Crystal record: BiVN2Br2 (Amm2)

The starting structure is that of WS2 (P6_3/mmc), with W replaced by equal parts of Bi and V and S replaced by equal parts of N and Br in one ordered arrangement.

VASP relaxed the cell in PBE+D3(BJ), with PBE PAW potentials (N, V_sv, Br, Bi_d), a 520 eV cutoff, Gaussian smearing of 0.1 eV. That geometry also served for r2SCAN+rVV10 (VASP).

Computing times, on virtual CPUs of a shared server
Method | k-points | One run
PBE+D3(BJ) (VASP) | 10×6×3 | 2.4 min on 16 CPUs
r2SCAN+rVV10 (VASP) | 10×6×3 | 6.8 min on 16 CPUs
One run is the wall time to compute the 12-atom cell from scratch, at fixed geometry with those k-points, plus any analysis of its bands, orbitals and charges, which differs between methods.

A machine-learned potential finds that this structure, once disturbed, distorts and gains at least 104 meV per atom. The relaxed crystal lies within 0.1 Å of the higher symmetry P-6m2. In a test of crystals so near a higher symmetry, about one in twenty had stopped over 1 meV per atom short of its minimum. The density of states is a broadened average over interpolated bands, and can be 20% or more from the value at the Fermi level itself. The orbitals' densities at the program's own Fermi level add up to more than the PBE+D3(BJ) density of states. Two such values in three are over 10% too low, and some by half. The formation energy's elemental references include the Br2 molecule. Bulk BiVN2Br2 was computed with one antiparallel order, which can lower its symmetry. At its relaxed geometry under PBE+D3(BJ), the parallel order ends about 35 meV per magnetic atom higher, and no other order was tried.

Method | Formation energy (eV/atom) | Volume per atom (Å³) | Density of states within 0.4 eV of E_F (states/eV per atom)
PBE+D3(BJ) | 0.541 | 17.38 | 0.69
r2SCAN+rVV10 | n/a | n/a | 0.60

It has no band gap in PBE+D3(BJ). In GPAW, PBE+D3(BJ) gives a density of states within 0.4 eV of E_F of 0.49 states/eV per atom. Local-orbital LDA in the program CP2K has no result, as it didn't converge within the allowed steps. Local-orbital optB88-vdW in the program SIESTA has no result, as its relaxation didn't settle in 14 steps.

In PBE+D3(BJ) it is unstable against its elements.

{"space_group": "Amm2 (No. 38)", "abc_angstrom": [10.798, 3.351, 5.763], "angles": [90, 90, 90], "sites": [["N", "4c", 0.3786, 0, 0.0029], ["V", "2a", 0, 0, 0.9973], ["Br", "4c", 0.1541, 0, 0.6638], ["Bi", "2b", 0.5, 0, 0.6693]]}